Relaxed structures: Ba2ZrNbO6

A uniaxial stress strained Ba2ZrNbO6 along [100]. Positive strain is tensile. The atoms and the rest of the lattice relaxed, so that the only stress is the imposed one.

Ba2ZrNbO6 (P4/mmm), -2% uniaxial strain along [100], relaxed in PBE:
{"group": "Pmmm", "cell": {"a": 4.089, "b": 4.192, "c": 8.401}, "sites": [["Ba", "2t", 0.5, 0.5, 0.2479], ["Nb", "1a", 0, 0, 0], ["O", "1b", 0.5, 0, 0], ["O", "1d", 0.5, 0, 0.5], ["O", "1e", 0, 0.5, 0], ["O", "1g", 0, 0.5, 0.5], ["O", "2q", 0, 0, 0.2442], ["Zr", "1c", 0, 0, 0.5]]}

Ba2ZrNbO6 (P4/mmm), -1% uniaxial strain along [100], relaxed in PBE:
{"group": "Pmmm", "cell": {"a": 4.131, "b": 4.182, "c": 8.381}, "sites": [["Ba", "2t", 0.5, 0.5, 0.2478], ["Nb", "1a", 0, 0, 0], ["O", "1b", 0.5, 0, 0], ["O", "1d", 0.5, 0, 0.5], ["O", "1e", 0, 0.5, 0], ["O", "1g", 0, 0.5, 0.5], ["O", "2q", 0, 0, 0.2441], ["Zr", "1c", 0, 0, 0.5]]}

Ba2ZrNbO6 (P4/mmm), +1% uniaxial strain along [100], relaxed in PBE:
{"group": "Pmmm", "cell": {"a": 4.163, "b": 4.214, "c": 8.343}, "sites": [["Ba", "2t", 0.5, 0.5, 0.2526], ["Nb", "1c", 0, 0, 0.5], ["O", "1b", 0.5, 0, 0], ["O", "1d", 0.5, 0, 0.5], ["O", "1e", 0, 0.5, 0], ["O", "1g", 0, 0.5, 0.5], ["O", "2q", 0, 0, 0.256], ["Zr", "1a", 0, 0, 0]]}

Ba2ZrNbO6 (P4/mmm), +2% uniaxial strain along [100], relaxed in PBE:
{"group": "Pmmm", "cell": {"a": 4.154, "b": 4.256, "c": 8.324}, "sites": [["Ba", "2t", 0.5, 0.5, 0.2528], ["Nb", "1c", 0, 0, 0.5], ["O", "1b", 0.5, 0, 0], ["O", "1d", 0.5, 0, 0.5], ["O", "1e", 0, 0.5, 0], ["O", "1g", 0, 0.5, 0.5], ["O", "2q", 0, 0, 0.2561], ["Zr", "1a", 0, 0, 0]]}

Ba2ZrNbO6 (P4/mmm), +2% uniaxial strain along [100], other dimensions held, relaxed in PBE:
{"group": "Pmmm", "cell": {"a": 4.172, "b": 4.256, "c": 8.361}, "sites": [["Ba", "2t", 0.5, 0.5, 0.2529], ["Nb", "1c", 0, 0, 0.5], ["O", "1b", 0.5, 0, 0], ["O", "1d", 0.5, 0, 0.5], ["O", "1e", 0, 0.5, 0], ["O", "1g", 0, 0.5, 0.5], ["O", "2q", 0, 0, 0.2562], ["Zr", "1a", 0, 0, 0]]}
